Al2Ga2SnSb2Te (C2)

This crystal was modelled from Ga4SnSb2Te (I-42m) by replacing 50% of the Ga by Al in an ordered pattern.

How was it computed?
Our DFT code relaxed the cell in r2SCAN, with our DFT code's soft PAW datasets, plane waves to 500 eV, Gaussian smearing of 0.02 eV. A copy was also relaxed with the hybrid HSE06 (VASP), PBEsol (our DFT code) and the hybrid PBEsol0+SOC (our DFT code).

Computing times, on virtual CPUs of a shared AMD EPYC server
Method | k-points | One run
r2SCAN (our DFT code) | 6×6×6 | 2.6 min on 1 CPU
PBEsol (our DFT code) | 6×6×6 | 1.9 min on 1 CPU
r2SCAN+rVV10 (VASP) | 6×6×6 | not given
LMBJ (VASP) | 6×6×6 | not given
PBEsol0+SOC (our DFT code) | 3×3×3 | 2.4 min on 8 CPUs
HSE06 (VASP) | 3×3×3 | not given
One run is the wall time to compute the 8-atom cell from scratch, at fixed geometry with those k-points, plus any analysis of its bands, orbitals and charges, which differs between methods. Semilocal runs correct the energies, forces and stresses of PBEsol0+SOC (our DFT code) and HSE06 (VASP) for a coarse k-mesh, and a single run's time leaves them out.

PBEsol0 is a global hybrid on PBEsol. The HSE06 k-mesh is coarse, which can put its gap about 0.05 eV off.

Where are the atoms?
data_Al2Ga2SnSb2Te
_symmetry_space_group_name_H-M 'C2'
_symmetry_Int_Tables_number 5
_cell_length_a 13.842
_cell_length_b 6.181
_cell_length_c 6.183
_cell_angle_alpha 90
_cell_angle_beta 116.12
_cell_angle_gamma 90
loop_
_atom_site_label
_atom_site_fract_x
_atom_site_fract_y
_atom_site_fract_z
Al1 0.1259 0.2416 0.3748
Ga1 0.3728 0.2598 0.1058
Sn1 0 0.004 0
Sb1 0.25 0.495 0.2489
Te1 0 0.5032 0.5

What is known of its stability?
At 0 K, r2SCAN finds no imaginary vibration at the zone centre.

What does the calculation predict?
Band gap (eV): r2SCAN gives 0.96, HSE06 gives 1.25, PBEsol gives 0.63
Formation energy (eV/atom): r2SCAN gives −0.212, HSE06 gives −0.228, PBEsol gives −0.103
Volume per atom (Å³): r2SCAN gives 29.69, HSE06 gives 29.68, PBEsol gives 29.34, PBEsol0+SOC gives 28.80
Harmonic-mean electron mass (m_e): r2SCAN gives 0.164
Harmonic-mean hole mass (m_e): r2SCAN gives 0.20, PBEsol gives 0.15

In r2SCAN the valence edge is mainly Sb p and Sn p.